Relaxed structures: InTe

In InTe, one In atom in 16 was replaced by Na, Sc or Zr. All runs used one cell of 32 atoms, in which the atoms and the lattice relaxed.

Na substituting for In in InTe (Fm-3m), 1 in 16, relaxed in r2SCAN (VASP):
{"group": "Im-3m", "cell": {"a": 12.448}, "sites": [["In", "6b", 0, 0, 0.5], ["In", "24h", 0, 0.2493, 0.2493], ["Na", "2a", 0, 0, 0], ["Te", "8c", 0.25, 0.25, 0.25], ["Te", "12d", 0, 0.25, 0.5], ["Te", "12e", 0, 0, 0.2521]]}

Na substituting for In in InTe (Fm-3m), 1 in 16, relaxed in PBEsol (VASP):
{"group": "Im-3m", "cell": {"a": 12.309}, "sites": [["In", "6b", 0, 0, 0.5], ["In", "24h", 0, 0.2493, 0.2493], ["Na", "2a", 0, 0, 0], ["Te", "8c", 0.25, 0.25, 0.25], ["Te", "12d", 0, 0.25, 0.5], ["Te", "12e", 0, 0, 0.2522]]}

Sc substituting for In in InTe (Fm-3m), 1 in 16, relaxed in r2SCAN (VASP):
{"group": "Im-3m", "cell": {"a": 12.476}, "sites": [["In", "6b", 0, 0, 0.5], ["In", "24h", 0, 0.2508, 0.2508], ["Sc", "2a", 0, 0, 0], ["Te", "8c", 0.25, 0.25, 0.25], ["Te", "12d", 0, 0.25, 0.5], ["Te", "12e", 0, 0, 0.2388]]}

Sc substituting for In in InTe (Fm-3m), 1 in 16, relaxed in PBEsol (VASP):
{"group": "Im-3m", "cell": {"a": 12.325}, "sites": [["In", "6b", 0, 0, 0.5], ["In", "24h", 0, 0.2507, 0.2507], ["Sc", "2a", 0, 0, 0], ["Te", "8c", 0.25, 0.25, 0.25], ["Te", "12d", 0, 0.25, 0.5], ["Te", "12e", 0, 0, 0.239]]}

Zr substituting for In in InTe (Fm-3m), 1 in 16, relaxed in r2SCAN (VASP):
{"group": "Im-3m", "cell": {"a": 12.501}, "sites": [["In", "6b", 0, 0, 0.5], ["In", "24h", 0, 0.2515, 0.2515], ["Te", "8c", 0.25, 0.25, 0.25], ["Te", "12d", 0, 0.25, 0.5], ["Te", "12e", 0, 0, 0.2355], ["Zr", "2a", 0, 0, 0]]}

Zr substituting for In in InTe (Fm-3m), 1 in 16, relaxed in PBEsol (VASP):
{"group": "Im-3m", "cell": {"a": 12.349}, "sites": [["In", "6b", 0, 0, 0.5], ["In", "24h", 0, 0.2512, 0.2512], ["Te", "8c", 0.25, 0.25, 0.25], ["Te", "12d", 0, 0.25, 0.5], ["Te", "12e", 0, 0, 0.2359], ["Zr", "2a", 0, 0, 0]]}
